Relaxed structures: MgCdZn4O6

One point defect at a time was put into MgCdZn4O6: O vacancy (site 3 of 6); Zn vacancy (site 3 of 4); Mg-on-Zn antisite (site 4 of 4). The perfect cell has 36 atoms. Its lattice was held, and the atoms relaxed.

MgCdZn4O6 (P3m1), relaxed in r2SCAN (VASP):
{"group": "P3m1", "cell": {"a": 3.289, "c": 16.085}, "sites": [["Cd", "1a", 0, 0, 0.8294], ["Mg", "1a", 0, 0, 0.1742], ["O", "1a", 0, 0, 0.0519], ["O", "1a", 0, 0, 0.37], ["O", "1a", 0, 0, 0.691], ["O", "1b", "1/3", "2/3", 0.2097], ["O", "1b", "1/3", "2/3", 0.5304], ["O", "1b", "1/3", "2/3", 0.8915], ["Zn", "1a", 0, 0, 0.4928], ["Zn", "1b", "1/3", "2/3", 0.0129], ["Zn", "1b", "1/3", "2/3", 0.3322], ["Zn", "1b", "1/3", "2/3", 0.6532]]}

A neutral O vacancy (site 3 of 6) in MgCdZn4O6 (P3m1), 36-atom cell, relaxed in r2SCAN (VASP):
{"group": "P31m", "cell": {"a": 5.697, "c": 16.085}, "sites": [["Cd", "1a", 0, 0, 0.1668], ["Cd", "2b", "1/3", "2/3", 0.1738], ["Mg", "1a", 0, 0, 0.8263], ["Mg", "2b", "1/3", "2/3", 0.8198], ["O", "1a", 0, 0, 0.3066], ["O", "1a", 0, 0, 0.9484], ["O", "2b", "1/3", "2/3", 0.3127], ["O", "2b", "1/3", "2/3", 0.6315], ["O", "2b", "1/3", "2/3", 0.9434], ["O", "3c", 0, 0.6605, 0.108], ["O", "3c", 0, 0.6722, 0.7854], ["O", "3c", 0, 0.676, 0.4738], ["Zn", "1a", 0, 0, 0.5278], ["Zn", "2b", "1/3", "2/3", 0.5076], ["Zn", "3c", 0, 0.663, 0.9861], ["Zn", "3c", 0, 0.6729, 0.3502], ["Zn", "3c", 0, 0.6908, 0.6628]]}

A neutral O vacancy (site 3 of 6) in MgCdZn4O6 (P3m1), 36-atom cell, relaxed in PBEsol (VASP):
{"group": "P31m", "cell": {"a": 5.692, "c": 16.06}, "sites": [["Cd", "1a", 0, 0, 0.1672], ["Cd", "2b", "1/3", "2/3", 0.174], ["Mg", "1a", 0, 0, 0.8264], ["Mg", "2b", "1/3", "2/3", 0.8193], ["O", "1a", 0, 0, 0.3066], ["O", "1a", 0, 0, 0.9492], ["O", "2b", "1/3", "2/3", 0.3127], ["O", "2b", "1/3", "2/3", 0.6317], ["O", "2b", "1/3", "2/3", 0.9437], ["O", "3c", 0, 0.6607, 0.1084], ["O", "3c", 0, 0.6727, 0.7848], ["O", "3c", 0, 0.676, 0.4738], ["Zn", "1a", 0, 0, 0.5276], ["Zn", "2b", "1/3", "2/3", 0.5077], ["Zn", "3c", 0, 0.6629, 0.9864], ["Zn", "3c", 0, 0.6726, 0.3499], ["Zn", "3c", 0, 0.6923, 0.6622]]}

A neutral Zn vacancy (site 3 of 4) in MgCdZn4O6 (P3m1), 36-atom cell, spin-polarized, relaxed in r2SCAN (VASP):
{"group": "P31m", "cell": {"a": 5.697, "c": 16.085}, "sites": [["Cd", "3c", 0, 0.3328, 0.1723], ["Mg", "3c", 0, 0.3321, 0.8242], ["O", "1a", 0, 0, 0.1085], ["O", "1a", 0, 0, 0.4848], ["O", "1a", 0, 0, 0.7889], ["O", "2b", "1/3", "2/3", 0.1068], ["O", "2b", "1/3", "2/3", 0.4716], ["O", "2b", "1/3", "2/3", 0.7912], ["O", "3c", 0, 0.3322, 0.9475], ["O", "3c", 0, 0.3375, 0.6316], ["O", "3c", 0, 0.3931, 0.3033], ["Zn", "1a", 0, 0, 0.6643], ["Zn", "1a", 0, 0, 0.9872], ["Zn", "2b", "1/3", "2/3", 0.3492], ["Zn", "2b", "1/3", "2/3", 0.6679], ["Zn", "2b", "1/3", "2/3", 0.9865], ["Zn", "3c", 0, 0.3299, 0.5064]]}

A neutral Zn vacancy (site 3 of 4) in MgCdZn4O6 (P3m1), 36-atom cell, spin-polarized, relaxed in PBEsol (VASP):
{"group": "P31m", "cell": {"a": 5.692, "c": 16.06}, "sites": [["Cd", "3c", 0, 0.3336, 0.1727], ["Mg", "3c", 0, 0.3318, 0.8241], ["O", "1a", 0, 0, 0.1093], ["O", "1a", 0, 0, 0.4849], ["O", "1a", 0, 0, 0.7885], ["O", "2b", "1/3", "2/3", 0.107], ["O", "2b", "1/3", "2/3", 0.471], ["O", "2b", "1/3", "2/3", 0.7912], ["O", "3c", 0, 0.332, 0.948], ["O", "3c", 0, 0.3377, 0.6316], ["O", "3c", 0, 0.389, 0.3031], ["Zn", "1a", 0, 0, 0.6641], ["Zn", "1a", 0, 0, 0.9877], ["Zn", "2b", "1/3", "2/3", 0.3482], ["Zn", "2b", "1/3", "2/3", 0.6682], ["Zn", "2b", "1/3", "2/3", 0.9864], ["Zn", "3c", 0, 0.3301, 0.5062]]}

A neutral Mg-on-Zn antisite (site 4 of 4) in MgCdZn4O6 (P3m1), 36-atom cell, relaxed in r2SCAN (VASP):
{"group": "P31m", "cell": {"a": 5.697, "c": 16.085}, "sites": [["Cd", "3c", 0, 0.3334, 0.1707], ["Mg", "1a", 0, 0, 0.6664], ["Mg", "3c", 0, 0.332, 0.8258], ["O", "1a", 0, 0, 0.1086], ["O", "1a", 0, 0, 0.4703], ["O", "1a", 0, 0, 0.7883], ["O", "2b", "1/3", "2/3", 0.1085], ["O", "2b", "1/3", "2/3", 0.4695], ["O", "2b", "1/3", "2/3", 0.7904], ["O", "3c", 0, 0.3318, 0.6302], ["O", "3c", 0, 0.3331, 0.3091], ["O", "3c", 0, 0.3331, 0.9481], ["Zn", "1a", 0, 0, 0.3472], ["Zn", "1a", 0, 0, 0.9873], ["Zn", "2b", "1/3", "2/3", 0.3467], ["Zn", "2b", "1/3", "2/3", 0.6676], ["Zn", "2b", "1/3", "2/3", 0.987], ["Zn", "3c", 0, 0.3347, 0.5074]]}

A neutral Mg-on-Zn antisite (site 4 of 4) in MgCdZn4O6 (P3m1), 36-atom cell, relaxed in PBEsol (VASP):
{"group": "P31m", "cell": {"a": 5.692, "c": 16.06}, "sites": [["Cd", "3c", 0, 0.3333, 0.1709], ["Mg", "1a", 0, 0, 0.6655], ["Mg", "3c", 0, 0.3318, 0.8259], ["O", "1a", 0, 0, 0.1091], ["O", "1a", 0, 0, 0.4707], ["O", "1a", 0, 0, 0.788], ["O", "2b", "1/3", "2/3", 0.109], ["O", "2b", "1/3", "2/3", 0.4689], ["O", "2b", "1/3", "2/3", 0.7905], ["O", "3c", 0, 0.3327, 0.3089], ["O", "3c", 0, 0.3331, 0.9488], ["O", "3c", 0, 0.3336, 0.63], ["Zn", "1a", 0, 0, 0.3472], ["Zn", "1a", 0, 0, 0.9877], ["Zn", "2b", "1/3", "2/3", 0.3459], ["Zn", "2b", "1/3", "2/3", 0.6678], ["Zn", "2b", "1/3", "2/3", 0.9875], ["Zn", "3c", 0, 0.3357, 0.5071]]}
